Relaxed structures: U2CrN3

The amount of S in U2CrN3 was varied, by putting it in place of one N atom (next to 2 Cr) in cells of 30 and 12 atoms. In each cell the atoms and the lattice relaxed.

U2CrN3 (Immm), spin-polarized, relaxed in PBEsol:
{"group": "Immm", "cell": {"a": 3.242, "b": 3.678, "c": 12.142}, "sites": [["Cr", "2a", 0, 0, 0], ["N", "2d", 0, 0.5, 0], ["N", "4i", 0, 0, 0.1682], ["U", "4i", 0, 0, 0.3549]]}

S substituting for N (next to 2 Cr) in U2CrN3 (Immm), 6.67% S, spin-polarized, relaxed in PBEsol:
{"group": "C2/m", "cell": {"a": 10.482, "b": 12.225, "c": 7.531, "beta": 129.33}, "sites": [["Cr", "2b", 0, 0.5, 0], ["Cr", "4i", 0.1058, 0, 0.4071], ["Cr", "4i", 0.2193, 0.5, 0.8304], ["N", "4g", 0, 0.3312, 0], ["N", "4i", 0.0889, 0, 0.8814], ["N", "4i", 0.1976, 0.5, 0.2963], ["N", "8j", 0.1014, 0.167, 0.4011], ["N", "8j", 0.2051, 0.3313, 0.8093], ["S", "2d", 0, 0.5, 0.5], ["U", "4g", 0, 0.1446, 0], ["U", "8j", 0.1021, 0.3493, 0.3925], ["U", "8j", 0.1996, 0.1462, 0.7991]]}

S substituting for N (next to 2 Cr) in U2CrN3 (Immm), 16.7% S, spin-polarized, relaxed in PBEsol:
{"group": "C2/m", "cell": {"a": 5.057, "b": 12.338, "c": 5.082, "beta": 98.37}, "sites": [["Cr", "4i", 0.2457, 0, 0.2861], ["N", "2c", 0, 0, 0.5], ["N", "8j", 0.2497, 0.1674, 0.2597], ["S", "2b", 0, 0.5, 0], ["U", "8j", 0.2374, 0.1519, 0.743]]}
